Relaxed structures: Ga4N3As

In Ga4N3As, every Ga atom was replaced by Al or In. Each began in the structure of Ga4N3As, and the atoms and the lattice relaxed within its symmetry.

Al4N3As (Pmm2), relaxed in PBE (VASP):
{"group": "Pmm2", "cell": {"a": 3.237, "b": 6.901, "c": 4.619}, "sites": [["Al", "1a", 0, 0, 0.0252], ["Al", "1b", 0, 0.5, 0.8718], ["Al", "2h", 0.5, 0.2065, 0.5335], ["As", "1d", 0.5, 0.5, 0.2619], ["N", "1c", 0.5, 0, 0.2601], ["N", "2g", 0, 0.2197, 0.757]]}

In4N3As (Pmm2), relaxed in PBE (VASP):
{"group": "Pmm2", "cell": {"a": 3.709, "b": 7.621, "c": 5.316}, "sites": [["As", "1d", 0.5, 0.5, 0.2554], ["In", "1a", 0, 0, 0.022], ["In", "1b", 0, 0.5, 0.913], ["In", "2h", 0.5, 0.2158, 0.5244], ["N", "1c", 0.5, 0, 0.2534], ["N", "2g", 0, 0.2278, 0.7536]]}

Al4N3As (Pmm2), held on the lattice of Ga4N3As, relaxed in PBE (VASP):
{"group": "Pmm2", "cell": {"a": 3.381, "b": 6.956, "c": 4.82}, "sites": [["Al", "1a", 0, 0, 0.0233], ["Al", "1b", 0, 0.5, 0.8906], ["Al", "2h", 0.5, 0.2076, 0.5325], ["As", "1d", 0.5, 0.5, 0.2564], ["N", "1c", 0.5, 0, 0.2604], ["N", "2g", 0, 0.222, 0.7522]]}
